Crystal record: LiBiHfTiO6 (R3)

This crystal was derived from LiBiTi2O6 (R3) by replacing 50% of the Ti by Hf in an ordered pattern.

Structure relaxed by PBEsol in the program ABINIT. Also run on that structure: G0W0@PBE (VASP). Relaxed separately: the machine-learned potential SevenNet-l3i5.

Computing times, on virtual CPUs of a shared server
Method | k-points | One run
PBEsol (ABINIT) | 6×6×6 | 3.5 min on 16 CPUs
LAK (VASP) | 6×6×6 | not given
G0W0@PBE (VASP) | 3×3×3 | not given
SevenNet-l3i5 | n/a | under 1 s on 1 CPU
One run is the wall time to compute the 10-atom cell from scratch, at fixed geometry with those k-points, plus any analysis of its bands, orbitals and charges, which differs between methods.

The G0W0@PBE k-mesh misses a band edge, which was reached by a step of 0.37 eV along the PBEsol bands. Spin-orbit coupling is left out of the properties listed below, though the crystal holds Bi.

Property | Method and value
Band gap (eV) | PBEsol gives 2.67, G0W0@PBE gives 3.98
Formation energy (eV/atom) | PBEsol gives −2.613, SevenNet-l3i5 gives −2.556
Volume per atom (Å³) | PBEsol gives 12.08, SevenNet-l3i5 gives 12.53
Bulk modulus (GPa) | SevenNet-l3i5 gives 103

In PBEsol the gap is indirect; the valence edge is mainly O p; the conduction edge is mainly Ti d and Bi p.

At 0 K, SevenNet-l3i5 finds no imaginary vibration in a supercell of 80 atoms.

data_LiBiHfTiO6
_symmetry_space_group_name_H-M 'R3'
_symmetry_Int_Tables_number 146
_cell_length_a 5.471
_cell_length_b 5.471
_cell_length_c 13.978
_cell_angle_alpha 90
_cell_angle_beta 90
_cell_angle_gamma 120
loop_
_atom_site_label
_atom_site_fract_x
_atom_site_fract_y
_atom_site_fract_z
Li1 0 0 0.3096
O1 0.2559 0.3553 0.0786
O2 0.4174 0.0052 0.2402
Hf1 0 0 0.0078
Ti1 0 0 0.5106
Bi1 0 0 0.7815

Li has 3 O at 2.10 Å; Hf has 6 O at 2.00 to 2.15 Å; Ti has 6 O at 1.89 to 2.06 Å.